Relaxed structures: LaPtGe3

A uniaxial stress strained LaPtGe3 along [001]. Positive strain is tensile. Indices refer to the conventional cell of the ordered crystal (I4mm). The atoms and the rest of the lattice relaxed, so that the only stress is the imposed one.

LaPtGe3 (I4mm), -1.5% uniaxial strain along [001], relaxed in r2SCAN:
{"group": "I4mm", "cell": {"a": 4.559, "c": 9.708}, "sites": [["Ge", "2a", 0, 0, 0.4028], ["Ge", "4b", 0, 0.5, 0.2613], ["La", "2a", 0, 0, 0.0028], ["Pt", "2a", 0, 0, 0.6555]]}

LaPtGe3 (I4mm), -1.5% uniaxial strain along [001], relaxed in PBEsol:
{"group": "I4mm", "cell": {"a": 4.52, "c": 9.663}, "sites": [["Ge", "2a", 0, 0, 0.4031], ["Ge", "4b", 0, 0.5, 0.2616], ["La", "2a", 0, 0, 0.0028], ["Pt", "2a", 0, 0, 0.6546]]}

LaPtGe3 (I4mm), -1.5% uniaxial strain along [001], relaxed in r2SCAN+SOC:
{"group": "I4mm", "cell": {"a": 4.557, "c": 9.705}, "sites": [["Ge", "2a", 0, 0, 0.4029], ["Ge", "4b", 0, 0.5, 0.2614], ["La", "2a", 0, 0, 0.0025], ["Pt", "2a", 0, 0, 0.6556]]}

LaPtGe3 (I4mm), -1.5% uniaxial strain along [001], relaxed in HSE12s:
{"group": "I4mm", "cell": {"a": 4.536, "c": 9.718}, "sites": [["Ge", "2a", 0, 0, 0.4031], ["Ge", "4b", 0, 0.5, 0.2615], ["La", "2a", 0, 0, 0.0025], ["Pt", "2a", 0, 0, 0.6552]]}

LaPtGe3 (I4mm), -1.5% uniaxial strain along [001], relaxed in HSE06:
{"group": "I4mm", "cell": {"a": 4.538, "c": 9.733}, "sites": [["Ge", "2a", 0, 0, 0.4033], ["Ge", "4b", 0, 0.5, 0.2616], ["La", "2a", 0, 0, 0.0021], ["Pt", "2a", 0, 0, 0.6551]]}

LaPtGe3 (I4mm), +1.5% uniaxial strain along [001], relaxed in r2SCAN:
{"group": "I4mm", "cell": {"a": 4.518, "c": 10.004}, "sites": [["Ge", "2a", 0, 0, 0.4067], ["Ge", "4b", 0, 0.5, 0.2618], ["La", "2a", 0, 0, 0.999], ["Pt", "2a", 0, 0, 0.6544]]}

LaPtGe3 (I4mm), +1.5% uniaxial strain along [001], relaxed in PBEsol:
{"group": "I4mm", "cell": {"a": 4.478, "c": 9.958}, "sites": [["Ge", "2a", 0, 0, 0.4072], ["Ge", "4b", 0, 0.5, 0.2621], ["La", "2a", 0, 0, 0.9989], ["Pt", "2a", 0, 0, 0.6534]]}

LaPtGe3 (I4mm), +1.5% uniaxial strain along [001], relaxed in r2SCAN+SOC:
{"group": "I4mm", "cell": {"a": 4.515, "c": 10.0}, "sites": [["Ge", "2a", 0, 0, 0.407], ["Ge", "4b", 0, 0.5, 0.2618], ["La", "2a", 0, 0, 0.9986], ["Pt", "2a", 0, 0, 0.6545]]}

LaPtGe3 (I4mm), +1.5% uniaxial strain along [001], relaxed in HSE12s:
{"group": "I4mm", "cell": {"a": 4.497, "c": 10.014}, "sites": [["Ge", "2a", 0, 0, 0.4068], ["Ge", "4b", 0, 0.5, 0.262], ["La", "2a", 0, 0, 0.9987], ["Pt", "2a", 0, 0, 0.6541]]}

LaPtGe3 (I4mm), +1.5% uniaxial strain along [001], relaxed in HSE06:
{"group": "I4mm", "cell": {"a": 4.498, "c": 10.029}, "sites": [["Ge", "2a", 0, 0, 0.4072], ["Ge", "4b", 0, 0.5, 0.2622], ["La", "2a", 0, 0, 0.9982], ["Pt", "2a", 0, 0, 0.654]]}

LaPtGe3 (I4mm), +3% uniaxial strain along [001], relaxed in r2SCAN:
{"group": "I4mm", "cell": {"a": 4.498, "c": 10.152}, "sites": [["Ge", "2a", 0, 0, 0.4087], ["Ge", "4b", 0, 0.5, 0.262], ["La", "2a", 0, 0, 0.9972], ["Pt", "2a", 0, 0, 0.6539]]}

LaPtGe3 (I4mm), +3% uniaxial strain along [001], relaxed in PBEsol:
{"group": "I4mm", "cell": {"a": 4.458, "c": 10.105}, "sites": [["Ge", "2a", 0, 0, 0.4091], ["Ge", "4b", 0, 0.5, 0.2623], ["La", "2a", 0, 0, 0.9972], ["Pt", "2a", 0, 0, 0.6528]]}

LaPtGe3 (I4mm), +3% uniaxial strain along [001], relaxed in r2SCAN+SOC:
{"group": "I4mm", "cell": {"a": 4.496, "c": 10.148}, "sites": [["Ge", "2a", 0, 0, 0.4089], ["Ge", "4b", 0, 0.5, 0.2619], ["La", "2a", 0, 0, 0.9969], ["Pt", "2a", 0, 0, 0.654]]}

LaPtGe3 (I4mm), +3% uniaxial strain along [001], relaxed in HSE12s:
{"group": "I4mm", "cell": {"a": 4.478, "c": 10.162}, "sites": [["Ge", "2a", 0, 0, 0.4087], ["Ge", "4b", 0, 0.5, 0.2623], ["La", "2a", 0, 0, 0.9969], ["Pt", "2a", 0, 0, 0.6535]]}

LaPtGe3 (I4mm), +3% uniaxial strain along [001], relaxed in HSE06:
{"group": "I4mm", "cell": {"a": 4.479, "c": 10.178}, "sites": [["Ge", "2a", 0, 0, 0.409], ["Ge", "4b", 0, 0.5, 0.2624], ["La", "2a", 0, 0, 0.9964], ["Pt", "2a", 0, 0, 0.6534]]}

LaPtGe3 (I4mm), +3% uniaxial strain along [001], other dimensions held, relaxed in r2SCAN:
{"group": "I4mm", "cell": {"a": 4.539, "c": 10.152}, "sites": [["Ge", "2a", 0, 0, 0.4087], ["Ge", "4b", 0, 0.5, 0.2616], ["La", "2a", 0, 0, 0.9969], ["Pt", "2a", 0, 0, 0.655]]}

LaPtGe3 (I4mm), +3% uniaxial strain along [001], other dimensions held, relaxed in PBEsol:
{"group": "I4mm", "cell": {"a": 4.499, "c": 10.105}, "sites": [["Ge", "2a", 0, 0, 0.4091], ["Ge", "4b", 0, 0.5, 0.2619], ["La", "2a", 0, 0, 0.9969], ["Pt", "2a", 0, 0, 0.6539]]}

LaPtGe3 (I4mm), +3% uniaxial strain along [001], other dimensions held, relaxed in r2SCAN+SOC:
{"group": "I4mm", "cell": {"a": 4.536, "c": 10.148}, "sites": [["Ge", "2a", 0, 0, 0.4089], ["Ge", "4b", 0, 0.5, 0.2616], ["La", "2a", 0, 0, 0.9965], ["Pt", "2a", 0, 0, 0.6551]]}

LaPtGe3 (I4mm), +3% uniaxial strain along [001], other dimensions held, relaxed in HSE12s:
{"group": "I4mm", "cell": {"a": 4.516, "c": 10.162}, "sites": [["Ge", "2a", 0, 0, 0.4086], ["Ge", "4b", 0, 0.5, 0.2619], ["La", "2a", 0, 0, 0.9966], ["Pt", "2a", 0, 0, 0.6546]]}

LaPtGe3 (I4mm), +3% uniaxial strain along [001], other dimensions held, relaxed in HSE06:
{"group": "I4mm", "cell": {"a": 4.517, "c": 10.178}, "sites": [["Ge", "2a", 0, 0, 0.409], ["Ge", "4b", 0, 0.5, 0.2621], ["La", "2a", 0, 0, 0.996], ["Pt", "2a", 0, 0, 0.6545]]}
